Relaxed structures: KRuO4

Films of KRuO4 were cut with (001) or (100) faces. Each has the bulk's composition, and bare surfaces. The in-plane lattice was held at the bulk's, and all atoms relaxed.

KRuO4 (I41/a), spin-polarized, relaxed in PBEsol:
{"group": "I4_1/a", "origin": 2, "cell": {"a": 5.642, "c": 12.616}, "sites": [["K", "4a", 0, 0.25, 0.125], ["O", "16f", 0.1191, 0.027, 0.7023], ["Ru", "4b", 0, 0.25, 0.625]]}

The (001) surface of KRuO4 (I41/a), 12.6 Å film, spin-polarized, relaxed in r2SCAN:
24
Lattice="5.6414 0 0 0 5.6414 0 0 0 24.4129" pbc="T T F"
O 4.921 1.237 6.564
O 0.72 4.404 6.564
Ru 0 0 7.513
K 2.821 2.821 7.49
O 1.27 0.735 8.43
O 4.372 4.906 8.43
O 4.375 2.131 9.672
O 1.266 3.511 9.672
K 2.821 0 10.637
Ru 0 2.821 10.622
O 0.694 1.564 11.577
O 4.947 4.078 11.577
O 3.515 1.564 12.836
O 2.126 4.078 12.836
K 0 0 13.776
Ru 2.821 2.821 13.791
O 1.554 2.131 14.741
O 4.087 3.511 14.741
O 4.09 0.735 15.983
O 1.551 4.906 15.983
Ru 2.821 0 16.9
K 0 2.821 16.923
O 2.1 1.237 17.849
O 3.541 4.404 17.849

The (001) surface of KRuO4 (I41/a), 12.6 Å film, spin-polarized, relaxed in PBEsol:
24
Lattice="5.6417 0 0 0 5.6417 0 0 0 24.4129" pbc="T T F"
O 4.909 1.218 6.56
O 0.733 4.424 6.56
Ru 0 0 7.529
K 2.821 2.821 7.512
O 1.254 0.735 8.473
O 4.388 4.907 8.473
O 4.386 2.138 9.646
O 1.256 3.504 9.646
K 2.821 0 10.644
Ru 0 2.821 10.621
O 0.68 1.57 11.599
O 4.961 4.071 11.599
O 3.501 1.57 12.814
O 2.14 4.071 12.814
K 0 0 13.769
Ru 2.821 2.821 13.792
O 1.565 2.138 14.766
O 4.077 3.504 14.766
O 4.075 0.735 15.94
O 1.567 4.907 15.94
Ru 2.821 0 16.884
K 0 2.821 16.901
O 2.088 1.218 17.852
O 3.554 4.424 17.852

The (100) surface of KRuO4 (I41/a), 8.5 Å film, spin-polarized, relaxed in r2SCAN:
36
Lattice="5.6414 0 0 0 12.6294 0 0 0 21.1591" pbc="T T F"
O 2.55 1.177 6.426
O 5.37 1.98 6.426
O 0.991 4.433 7.129
O 3.812 11.354 7.129
Ru 2.833 0.035 7.64
Ru 0.012 3.123 7.64
O 4.15 3.795 8.154
O 1.329 11.992 8.154
K 2.875 6.103 8.251
K 0.054 9.684 8.251
O 3.585 0.844 8.966
O 0.765 2.314 8.966
O 5.364 7.178 9.127
O 2.543 8.608 9.127
O 1.418 5.277 10.314
O 4.239 10.509 10.314
K 0 0.178 10.58
K 2.821 2.979 10.58
Ru 0 6.249 10.58
Ru 2.821 9.538 10.58
O 4.223 5.277 10.845
O 1.402 10.509 10.845
O 0.277 7.178 12.032
O 3.098 8.608 12.032
O 2.056 0.844 12.193
O 4.877 2.314 12.193
K 2.767 6.103 12.908
K 5.587 9.684 12.908
O 1.491 3.795 13.005
O 4.312 11.992 13.005
Ru 2.808 0.035 13.519
Ru 5.629 3.123 13.519
O 4.65 4.433 14.03
O 1.83 11.354 14.03
O 3.092 1.177 14.733
O 0.271 1.98 14.733

The (100) surface of KRuO4 (I41/a), 8.5 Å film, spin-polarized, relaxed in PBEsol:
36
Lattice="5.6417 0 0 0 12.6179 0 0 0 21.1591" pbc="T T F"
O 2.573 1.091 6.365
O 5.394 2.063 6.365
O 1.034 4.448 7.135
O 3.855 11.324 7.135
Ru 2.853 0.007 7.64
Ru 0.032 3.147 7.64
O 4.166 3.799 8.176
O 1.346 11.973 8.176
K 2.89 6.092 8.278
K 0.069 9.681 8.278
O 3.589 0.841 8.962
O 0.768 2.313 8.962
O 5.362 7.188 9.135
O 2.541 8.585 9.135
O 1.416 5.261 10.323
O 4.237 10.511 10.323
K 0 0.186 10.58
K 2.821 2.968 10.58
Ru 0 6.245 10.58
Ru 2.821 9.527 10.58
O 4.226 5.261 10.836
O 1.405 10.511 10.836
O 0.28 7.188 12.025
O 3.101 8.585 12.025
O 2.053 0.841 12.197
O 4.874 2.313 12.197
K 2.752 6.092 12.881
K 5.573 9.681 12.881
O 1.475 3.799 12.983
O 4.296 11.973 12.983
Ru 2.789 0.007 13.52
Ru 5.61 3.147 13.52
O 4.608 4.448 14.024
O 1.787 11.324 14.024
O 3.068 1.091 14.794
O 0.248 2.063 14.794
